Relaxed structures: YF3

In YF3, one Y atom in 6 was replaced by Ca, In or La. All runs used one cell of 24 atoms, in which the atoms and the lattice relaxed.

YF3 (P-3c1), relaxed in r2SCAN+D3(BJ):
{"group": "P-3c1", "cell": {"a": 6.747, "c": 6.935}, "sites": [["F", "2a", 0, 0, 0.25], ["F", "4d", "1/3", "2/3", 0.1817], ["F", "12g", 0.0669, 0.3739, 0.921], ["Y", "6f", 0, 0.3456, 0.25]]}

Ca substituting for Y in YF3 (P-3c1), 1 in 6, spin-polarized, relaxed in r2SCAN:
24
Lattice="6.826 0 0 -3.413 5.8724 -0.0181 0 -0.0214 6.9644" pbc="T T T"
F 4.584 0.437 0.506
F 1.467 1.827 0.517
F 4.204 3.712 0.522
F 0.016 3.901 1.305
Ca 2.285 -0.005 1.741
F 6.732 -0.005 1.741
Y -1.184 2.046 1.737
Y 2.229 3.816 1.727
F 3.429 1.961 2.159
F 0.791 2.15 2.942
F -1.946 4.034 2.947
F 1.171 5.424 2.958
F 5.273 1.776 4.032
F 2.61 3.581 4.037
F 2.383 0.43 4.08
F 0.015 3.883 4.671
F 0.011 -0.016 5.223
Y 4.445 -0.016 5.223
Y 1.2 2.014 5.231
Y -2.213 3.827 5.197
F 3.428 1.958 5.758
F -1.03 5.41 6.349
F -0.803 2.259 6.392
F 1.86 4.065 6.397

Ca substituting for Y in YF3 (P-3c1), 1 in 6, spin-polarized, relaxed in PBEsol:
24
Lattice="6.7993 0 0 -3.3996 5.8461 -0.0223 0 -0.0264 6.9383" pbc="T T T"
F 4.569 0.441 0.499
F 1.468 1.819 0.511
F 4.181 3.696 0.516
F 0.017 3.879 1.3
Ca 2.276 -0.007 1.735
F 6.705 -0.007 1.735
Y -1.182 2.035 1.73
Y 2.218 3.797 1.716
F 3.417 1.954 2.147
F 0.781 2.137 2.931
F -1.931 4.014 2.935
F 1.169 5.392 2.948
F 5.246 1.763 4.018
F 2.604 3.557 4.016
F 2.375 0.429 4.064
F 0.015 3.858 4.651
F 0.011 -0.02 5.204
Y 4.422 -0.02 5.204
Y 1.198 2.001 5.21
Y -2.202 3.806 5.175
F 3.414 1.948 5.734
F -1.025 5.377 6.321
F -0.795 2.25 6.369
F 1.846 4.043 6.367

Ca substituting for Y in YF3 (P-3c1), 1 in 6, spin-polarized, relaxed in r2SCAN+D3(BJ):
24
Lattice="6.8028 0 0 -3.4014 5.8563 -0.016 0 -0.0189 6.9484" pbc="T T T"
F 4.566 0.431 0.507
F 1.458 1.82 0.518
F 4.194 3.701 0.523
F 0.015 3.892 1.298
Ca 2.278 -0.005 1.737
F 6.712 -0.005 1.737
Y -1.178 2.039 1.733
Y 2.223 3.808 1.725
F 3.417 1.955 2.16
F 0.793 2.145 2.935
F -1.944 4.026 2.94
F 1.165 5.415 2.951
F 5.26 1.774 4.022
F 2.598 3.577 4.031
F 2.373 0.425 4.07
F 0.015 3.875 4.66
F 0.008 -0.014 5.211
Y 4.434 -0.014 5.211
Y 1.194 2.009 5.22
Y -2.207 3.819 5.187
F 3.416 1.953 5.747
F -1.029 5.403 6.336
F -0.803 2.251 6.376
F 1.858 4.053 6.385

Ca substituting for Y in YF3 (P-3c1), 1 in 6, spin-polarized, relaxed in HSE06:
24
Lattice="6.8461 0 0 -3.4231 5.9548 -0.0627 0 -0.0747 6.9562" pbc="T T T"
F 4.882 0.48 0.445
F 1.339 1.795 0.503
F 4.186 3.869 0.519
F 0.029 4.029 1.438
Ca 2.201 -0.019 1.739
F 6.59 -0.019 1.739
Y -1.227 2.244 1.725
Y 2.196 3.673 1.69
F 3.452 1.888 1.977
F 0.763 2.048 2.897
F -2.084 4.122 2.912
F 1.459 5.437 2.971
F 2.473 0.417 4.038
F 5.227 1.832 3.993
F 2.622 3.43 4.005
F 0.023 3.92 4.55
F 0.014 -0.056 5.217
Y 4.427 -0.056 5.217
Y 1.214 2.019 5.192
Y -2.209 3.823 5.18
F 3.446 1.923 5.822
F -0.95 5.426 6.333
F -0.802 2.413 6.366
F 1.804 4.011 6.379

In substituting for Y in YF3 (P-3c1), 1 in 6, relaxed in r2SCAN:
24
Lattice="6.7942 0 0 -3.3971 5.812 0.0073 0 0.0086 6.8931" pbc="T T T"
F 4.635 0.352 0.513
F 4.167 3.594 0.528
F 1.454 1.791 0.588
F -0.04 3.995 1.326
F 0.094 0.002 1.723
In 2.261 0.002 1.723
Y 5.606 2.007 1.728
Y 2.209 3.809 1.726
F 3.357 1.821 2.128
F 0.77 2.222 2.926
F -1.943 4.026 2.866
F 1.238 5.464 2.941
F 2.292 0.355 3.917
F 5.268 1.839 4.014
F 2.612 3.573 3.987
F -0.01 3.919 4.692
Y 4.463 0.006 5.17
F 6.791 0.006 5.17
Y 1.182 2.019 5.172
Y -2.215 3.806 5.175
F 3.387 1.906 5.655
F 1.871 3.986 6.333
F -0.785 2.252 6.36
F -1.105 5.469 6.43

In substituting for Y in YF3 (P-3c1), 1 in 6, relaxed in PBEsol:
24
Lattice="6.7685 0 0 -3.3843 5.7912 0.002 0 0.0023 6.8732" pbc="T T T"
F 4.62 0.357 0.509
F 4.15 3.581 0.522
F 1.446 1.792 0.583
F -0.036 3.972 1.317
F 0.084 0.001 1.718
In 2.251 0.001 1.718
Y 5.585 2.001 1.719
Y 2.201 3.791 1.719
F 3.349 1.821 2.121
F 0.766 2.211 2.916
F -1.938 4.001 2.856
F 1.236 5.436 2.93
F 2.286 0.353 3.911
F 5.246 1.826 4
F 2.603 3.554 3.974
F -0.011 3.901 4.676
Y 4.448 0.002 5.155
F 6.768 0.002 5.155
Y 1.177 2.012 5.153
Y -2.207 3.783 5.159
F 3.373 1.894 5.636
F -0.781 2.241 6.338
F 1.862 3.969 6.312
F -1.098 5.441 6.401

In substituting for Y in YF3 (P-3c1), 1 in 6, relaxed in r2SCAN+D3(BJ):
24
Lattice="6.7641 0 0 -3.382 5.7995 0.0115 0 0.0136 6.8795" pbc="T T T"
F 4.593 0.352 0.519
F 4.153 3.584 0.529
F 1.455 1.786 0.59
F -0.038 3.977 1.31
F 0.094 0.003 1.72
In 2.27 0.003 1.72
Y 5.585 2.003 1.726
Y 2.203 3.803 1.725
F 3.345 1.829 2.141
F 0.771 2.222 2.922
F -1.927 4.02 2.861
F 1.211 5.455 2.932
F 2.279 0.355 3.914
F 5.25 1.834 4.006
F 2.597 3.582 3.982
F -0.011 3.91 4.687
Y 4.44 0.01 5.16
F 6.759 0.01 5.16
Y 1.174 2.015 5.164
Y -2.208 3.804 5.167
F 3.371 1.91 5.644
F -0.785 2.238 6.348
F 1.868 3.986 6.324
F -1.103 5.465 6.417

In substituting for Y in YF3 (P-3c1), 1 in 6, relaxed in HSE06:
24
Lattice="6.8569 0 0 -3.4284 5.8242 -0.0197 0 -0.0234 6.8876" pbc="T T T"
F 4.759 0.366 0.48
F 4.185 3.6 0.509
F 1.441 1.806 0.57
F -0.046 4.039 1.361
F 0.095 -0.006 1.722
In 2.218 -0.006 1.722
Y 5.649 2.014 1.714
Y 2.221 3.798 1.71
F 3.383 1.774 2.063
F 0.756 2.212 2.915
F -1.988 4.006 2.854
F 1.331 5.446 2.944
F 2.312 0.346 3.886
F 5.301 1.83 4.001
F 2.646 3.514 3.966
F -0.012 3.922 4.676
F 0.01 -0.018 5.166
Y 4.522 -0.018 5.166
Y 1.198 2.012 5.155
Y -2.23 3.777 5.156
F 3.416 1.867 5.636
F -0.783 2.275 6.346
F 1.873 3.959 6.31
F -1.116 5.443 6.426

La substituting for Y in YF3 (P-3c1), 1 in 6, relaxed in r2SCAN:
24
Lattice="6.8377 0 0 -3.4188 5.9404 -0.0536 0 -0.0635 7.0139" pbc="T T T"
F 4.536 0.435 0.521
F 1.458 1.857 0.461
F 4.258 3.815 0.544
F 0.032 3.858 1.292
Y 5.652 2.034 1.731
Y 2.233 3.875 1.722
La 2.298 -0.016 1.753
F 6.7 -0.016 1.753
F 3.451 2.05 2.161
F 0.84 2.094 2.909
F 1.117 5.474 2.932
F -1.961 4.051 2.993
F 5.313 1.76 4.029
F 2.579 3.637 4.048
F 2.404 0.429 4.129
F 0.012 3.89 4.703
Y 1.188 2.044 5.228
Y 4.607 3.801 5.24
F 0.028 -0.048 5.26
Y 4.483 -0.048 5.26
F 3.431 1.955 5.764
F -1.014 5.416 6.338
F -0.84 2.208 6.42
F 1.894 4.085 6.439

La substituting for Y in YF3 (P-3c1), 1 in 6, relaxed in PBEsol:
24
Lattice="6.8025 0 0 -3.4013 5.9089 -0.0539 0 -0.0637 6.985" pbc="T T T"
F 4.508 0.437 0.52
F 1.458 1.847 0.458
F 4.236 3.79 0.544
F 0.03 3.84 1.282
La 2.287 -0.016 1.746
F 6.667 -0.016 1.746
Y 5.621 2.025 1.724
Y 2.219 3.852 1.714
F 3.431 2.037 2.157
F 0.835 2.087 2.895
F 1.107 5.44 2.919
F -1.943 4.03 2.98
F 5.287 1.747 4.011
F 2.568 3.621 4.03
F 2.388 0.426 4.109
F 0.013 3.869 4.69
F 0.028 -0.048 5.239
Y 4.461 -0.048 5.239
Y 1.183 2.032 5.206
Y 4.585 3.781 5.217
F 3.414 1.944 5.734
F -1.013 5.388 6.315
F -0.834 2.193 6.393
F 1.885 4.066 6.413

La substituting for Y in YF3 (P-3c1), 1 in 6, relaxed in r2SCAN+D3(BJ):
24
Lattice="6.8185 0 0 -3.4093 5.9237 -0.0531 0 -0.0628 6.9981" pbc="T T T"
F 4.524 0.43 0.521
F 1.452 1.854 0.461
F 4.249 3.802 0.544
F 0.032 3.849 1.283
La 2.292 -0.016 1.75
F 6.682 -0.016 1.75
Y 5.636 2.028 1.727
Y 2.227 3.864 1.719
F 3.441 2.043 2.163
F 0.839 2.091 2.902
F 1.115 5.462 2.925
F -1.958 4.039 2.985
F 5.303 1.756 4.021
F 2.57 3.631 4.04
F 2.396 0.425 4.121
F 0.011 3.881 4.69
F 0.029 -0.047 5.249
Y 4.473 -0.047 5.249
Y 1.183 2.037 5.216
Y 4.593 3.793 5.228
F 3.421 1.948 5.754
F -1.014 5.404 6.323
F -0.84 2.199 6.404
F 1.894 4.073 6.423

La substituting for Y in YF3 (P-3c1), 1 in 6, relaxed in HSE06:
24
Lattice="6.8562 0 0 -3.4281 5.9604 -0.0517 0 -0.0614 7.0128" pbc="T T T"
F 4.551 0.445 0.517
F 1.466 1.849 0.453
F 4.261 3.841 0.538
F 0.031 3.867 1.321
Y 5.67 2.036 1.733
Y 2.242 3.894 1.722
La 2.307 -0.015 1.753
F 6.72 -0.015 1.753
F 3.46 2.062 2.134
F 0.832 2.089 2.917
F 1.123 5.485 2.938
F -1.962 4.081 3.002
F 5.311 1.765 4.021
F 2.59 3.64 4.043
F 2.417 0.442 4.126
F 0.016 3.899 4.714
Y 1.197 2.055 5.227
Y 4.625 3.813 5.24
F 0.024 -0.046 5.26
Y 4.489 -0.046 5.26
F 3.444 1.969 5.754
F -1.011 5.426 6.342
F -0.838 2.228 6.425
F 1.883 4.103 6.447
